La10Ag8LiZn (I4/mmm)

La10Ag8LiZn was modelled from La5Ag4Cu (P4/mmm) by replacing 50% of the Cu by Zn in an ordered pattern, then replacing Cu by Li.

The geometry is from r2SCAN (500 eV cutoff) under symmetry constraints. Single-point runs followed with the hybrid HSE06. Values from PBEsol follow a separate relaxation.

Computing times, on virtual CPUs of a shared AMD EPYC server
Method | k-points | One run
r2SCAN | 6×6×6 | 2.7 min on 2 CPUs
PBEsol | 6×6×6 | 1.7 min on 2 CPUs
r2SCAN+SOC | 6×6×6 | 2.5 min on 8 CPUs
HSE06 | 6×6×6 | 3.9 min on 16 CPUs
HISS | 6×6×6 | 2.9 min on 16 CPUs
One run is the wall time to compute the 20-atom cell from scratch, at fixed geometry with those k-points, plus any analysis of its bands, orbitals and charges, which differs between methods.

HSE06 tends to make a metal's bands too wide and its moments too large, so a GGA is often nearer to measurement. The density of states is a broadened average over interpolated bands, and can be 20% or more from the value at the Fermi level itself.

The crystal is tetragonal (I4/mmm). Its primitive cell in POSCAR format:
La10Ag8LiZn
1.0
-3.8154 3.8154 0
-3.8154 -3.8154 0
3.8154 0 19.0603
Zn Li Ag La
1 1 8 10
Direct
0.25 0.75 0.5
0.75 0.25 0.5
0.0499 0.5499 0.0998
0.5499 0.0499 0.0997
0.4501 0.9501 0.9002
0.9501 0.4501 0.9003
0.1502 0.6502 0.3004
0.6513 0.1513 0.3027
0.3498 0.8498 0.6996
0.8487 0.3487 0.6973
0 0 0
0.5 0.5 0
0.1 0.1 0.1999
0.6 0.6 0.1999
0.4 0.4 0.8001
0.9 0.9 0.8001
0.1999 0.1999 0.3998
0.6999 0.6999 0.3998
0.3001 0.3001 0.6002
0.8001 0.8001 0.6002

Method | Formation energy (eV/atom) | Volume per atom (Å³) | Density of states within 0.4 eV of E_F (states/eV per atom)
r2SCAN | −0.236 | 27.75 | 1.00
HSE06 | n/a | n/a | 0.81
PBEsol | −0.195 | 26.36 | 1.10

It has no band gap in r2SCAN, and the states at the Fermi level are mainly La d. It has none in HSE06 or HISS either.

At 0 K, PBEsol finds a vibration that is very soft or unstable.